Relaxed structures: Ag5InSn

In Ag5InSn, one Sn atom in 4 was replaced by Ga, Ge or Sb. All runs used one cell of 28 atoms, in which the atoms and the lattice relaxed.

Ag5InSn (P4/mmm), relaxed in r2SCAN:
{"group": "P4/mmm", "cell": {"a": 4.169, "c": 8.122}, "sites": [["Ag", "1a", 0, 0, 0], ["Ag", "4i", 0, 0.5, 0.2587], ["In", "1c", 0.5, 0.5, 0], ["Sn", "1b", 0, 0, 0.5]]}

Ag5InSn (P4/mmm), relaxed in PBEsol:
{"group": "P4/mmm", "cell": {"a": 4.103, "c": 8.105}, "sites": [["Ag", "1a", 0, 0, 0], ["Ag", "4i", 0, 0.5, 0.2581], ["In", "1c", 0.5, 0.5, 0], ["Sn", "1b", 0, 0, 0.5]]}

Ag5InSn (P4/mmm), relaxed in r2SCAN+D3(BJ)-ATM:
{"group": "P4/mmm", "cell": {"a": 4.146, "c": 8.089}, "sites": [["Ag", "1a", 0, 0, 0], ["Ag", "4i", 0, 0.5, 0.259], ["In", "1c", 0.5, 0.5, 0], ["Sn", "1b", 0, 0, 0.5]]}

Ag5InSn (P4/mmm), relaxed in HSE06:
{"group": "P4/mmm", "cell": {"a": 4.196, "c": 8.159}, "sites": [["Ag", "1a", 0, 0, 0], ["Ag", "4i", 0, 0.5, 0.26], ["In", "1c", 0.5, 0.5, 0], ["Sn", "1b", 0, 0, 0.5]]}

Ga substituting for Sn in Ag5InSn (P4/mmm), 1 in 4, relaxed in r2SCAN:
{"group": "I4/mmm", "cell": {"a": 8.314, "c": 16.09}, "sites": [["Ag", "4d", 0, 0.5, 0.25], ["Ag", "4e", 0, 0, 0.2471], ["Ag", "16n", 0, 0.2446, 0.1148], ["Ag", "16n", 0, 0.2506, 0.3785], ["Ga", "2a", 0, 0, 0], ["In", "8f", 0.25, 0.25, 0.25], ["Sn", "2b", 0, 0, 0.5], ["Sn", "4c", 0, 0.5, 0]]}

Ga substituting for Sn in Ag5InSn (P4/mmm), 1 in 4, relaxed in PBEsol:
{"group": "I4/mmm", "cell": {"a": 8.205, "c": 15.975}, "sites": [["Ag", "4d", 0, 0.5, 0.25], ["Ag", "4e", 0, 0, 0.2472], ["Ag", "16n", 0, 0.245, 0.1153], ["Ag", "16n", 0, 0.2507, 0.3784], ["Ga", "2a", 0, 0, 0], ["In", "8f", 0.25, 0.25, 0.25], ["Sn", "2b", 0, 0, 0.5], ["Sn", "4c", 0, 0.5, 0]]}

Ga substituting for Sn in Ag5InSn (P4/mmm), 1 in 4, relaxed in r2SCAN+D3(BJ)-ATM:
{"group": "I4/mmm", "cell": {"a": 8.27, "c": 16.02}, "sites": [["Ag", "4d", 0, 0.5, 0.25], ["Ag", "4e", 0, 0, 0.2472], ["Ag", "16n", 0, 0.2446, 0.1147], ["Ag", "16n", 0, 0.2507, 0.3787], ["Ga", "2a", 0, 0, 0], ["In", "8f", 0.25, 0.25, 0.25], ["Sn", "2b", 0, 0, 0.5], ["Sn", "4c", 0, 0.5, 0]]}

Ga substituting for Sn in Ag5InSn (P4/mmm), 1 in 4, relaxed in HSE06:
{"group": "I4/mmm", "cell": {"a": 8.4, "c": 16.065}, "sites": [["Ag", "4d", 0, 0.5, 0.25], ["Ag", "4e", 0, 0, 0.2473], ["Ag", "16n", 0, 0.2451, 0.1147], ["Ag", "16n", 0, 0.2506, 0.3794], ["Ga", "2a", 0, 0, 0], ["In", "8f", 0.25, 0.25, 0.25], ["Sn", "2b", 0, 0, 0.5], ["Sn", "4c", 0, 0.5, 0]]}

Ge substituting for Sn in Ag5InSn (P4/mmm), 1 in 4, relaxed in r2SCAN (doubtful: a reported test of magnetic order or of stability may not show what is said of it):
{"group": "I4/mmm", "cell": {"a": 8.592, "c": 15.057}, "sites": [["Ag", "4d", 0, 0.5, 0.25], ["Ag", "4e", 0, 0, 0.2494], ["Ag", "16n", 0, 0.2435, 0.114], ["Ag", "16n", 0, 0.2508, 0.3803], ["Ge", "2a", 0, 0, 0], ["In", "8f", 0.25, 0.25, 0.25], ["Sn", "2b", 0, 0, 0.5], ["Sn", "4c", 0, 0.5, 0]]}

Ge substituting for Sn in Ag5InSn (P4/mmm), 1 in 4, relaxed in PBEsol (doubtful: it relaxed to a cell whose proportions differ from the given one's by over 8%):
{"group": "I4/mmm", "cell": {"a": 8.257, "c": 15.806}, "sites": [["Ag", "4d", 0, 0.5, 0.25], ["Ag", "4e", 0, 0, 0.2487], ["Ag", "16n", 0, 0.245, 0.1157], ["Ag", "16n", 0, 0.2508, 0.379], ["Ge", "2a", 0, 0, 0], ["In", "8f", 0.25, 0.25, 0.25], ["Sn", "2b", 0, 0, 0.5], ["Sn", "4c", 0, 0.5, 0]]}

Ge substituting for Sn in Ag5InSn (P4/mmm), 1 in 4, relaxed in r2SCAN+D3(BJ)-ATM:
{"group": "I4/mmm", "cell": {"a": 8.556, "c": 14.959}, "sites": [["Ag", "4d", 0, 0.5, 0.25], ["Ag", "4e", 0, 0, 0.2495], ["Ag", "16n", 0, 0.2435, 0.1138], ["Ag", "16n", 0, 0.2509, 0.3806], ["Ge", "2a", 0, 0, 0], ["In", "8f", 0.25, 0.25, 0.25], ["Sn", "2b", 0, 0, 0.5], ["Sn", "4c", 0, 0.5, 0]]}

Ge substituting for Sn in Ag5InSn (P4/mmm), 1 in 4, relaxed in HSE06:
{"group": "I4/mmm", "cell": {"a": 8.69, "c": 14.964}, "sites": [["Ag", "4d", 0, 0.5, 0.25], ["Ag", "4e", 0, 0, 0.2495], ["Ag", "16n", 0, 0.2433, 0.1126], ["Ag", "16n", 0, 0.2507, 0.3815], ["Ge", "2a", 0, 0, 0], ["In", "8f", 0.25, 0.25, 0.25], ["Sn", "2b", 0, 0, 0.5], ["Sn", "4c", 0, 0.5, 0]]}

Sb substituting for Sn in Ag5InSn (P4/mmm), 1 in 4, relaxed in r2SCAN:
{"group": "I4/mmm", "cell": {"a": 8.345, "c": 16.26}, "sites": [["Ag", "4d", 0, 0.5, 0.25], ["Ag", "4e", 0, 0, 0.2522], ["Ag", "16n", 0, 0.2504, 0.1222], ["Ag", "16n", 0, 0.2507, 0.3801], ["In", "8f", 0.25, 0.25, 0.25], ["Sb", "2a", 0, 0, 0], ["Sn", "2b", 0, 0, 0.5], ["Sn", "4c", 0, 0.5, 0]]}

Sb substituting for Sn in Ag5InSn (P4/mmm), 1 in 4, relaxed in PBEsol:
{"group": "I4/mmm", "cell": {"a": 8.214, "c": 16.213}, "sites": [["Ag", "4d", 0, 0.5, 0.25], ["Ag", "4e", 0, 0, 0.2521], ["Ag", "16n", 0, 0.2502, 0.1223], ["Ag", "16n", 0, 0.2506, 0.3798], ["In", "8f", 0.25, 0.25, 0.25], ["Sb", "2a", 0, 0, 0], ["Sn", "2b", 0, 0, 0.5], ["Sn", "4c", 0, 0.5, 0]]}

Sb substituting for Sn in Ag5InSn (P4/mmm), 1 in 4, relaxed in r2SCAN+D3(BJ)-ATM:
{"group": "I4/mmm", "cell": {"a": 8.306, "c": 16.167}, "sites": [["Ag", "4d", 0, 0.5, 0.25], ["Ag", "4e", 0, 0, 0.2522], ["Ag", "16n", 0, 0.2503, 0.122], ["Ag", "16n", 0, 0.2506, 0.3802], ["In", "8f", 0.25, 0.25, 0.25], ["Sb", "2a", 0, 0, 0], ["Sn", "2b", 0, 0, 0.5], ["Sn", "4c", 0, 0.5, 0]]}

Sb substituting for Sn in Ag5InSn (P4/mmm), 1 in 4, relaxed in HSE06:
{"group": "I4/mmm", "cell": {"a": 8.45, "c": 16.124}, "sites": [["Ag", "4d", 0, 0.5, 0.25], ["Ag", "4e", 0, 0, 0.2521], ["Ag", "16n", 0, 0.25, 0.121], ["Ag", "16n", 0, 0.2508, 0.3808], ["In", "8f", 0.25, 0.25, 0.25], ["Sb", "2a", 0, 0, 0], ["Sn", "2b", 0, 0, 0.5], ["Sn", "4c", 0, 0.5, 0]]}
